Relaxed structures: Al2NP

Biaxial strain was applied to Al2NP in the (0001) plane. Positive strain is tensile. Indices refer to the conventional cell of the ordered crystal (P3m1). The atoms and the rest of the lattice relaxed, so that the only stress is the imposed one.

Al2NP (P3m1), -0.5% biaxial strain in the (0001) plane, relaxed in PBEsol (VASP):
{"group": "P3m1", "cell": {"a": 3.44, "c": 5.79}, "sites": [["Al", "1a", 0, 0, 0.5482], ["Al", "1c", "2/3", "1/3", 0.9589], ["N", "1a", 0, 0, 0.8761], ["P", "1c", "2/3", "1/3", 0.3668]]}

Al2NP (P3m1), +0.5% biaxial strain in the (0001) plane, relaxed in PBEsol (VASP):
{"group": "P3m1", "cell": {"a": 3.474, "c": 5.76}, "sites": [["Al", "1a", 0, 0, 0.5471], ["Al", "1c", "2/3", "1/3", 0.9579], ["N", "1a", 0, 0, 0.8766], ["P", "1c", "2/3", "1/3", 0.3684]]}

Al2NP (P3m1), +1% biaxial strain in the (0001) plane, other dimensions held, relaxed in PBEsol (VASP):
{"group": "P3m1", "cell": {"a": 3.491, "c": 5.775}, "sites": [["Al", "1a", 0, 0, 0.5468], ["Al", "1c", "2/3", "1/3", 0.958], ["N", "1a", 0, 0, 0.8762], ["P", "1c", "2/3", "1/3", 0.3691]]}
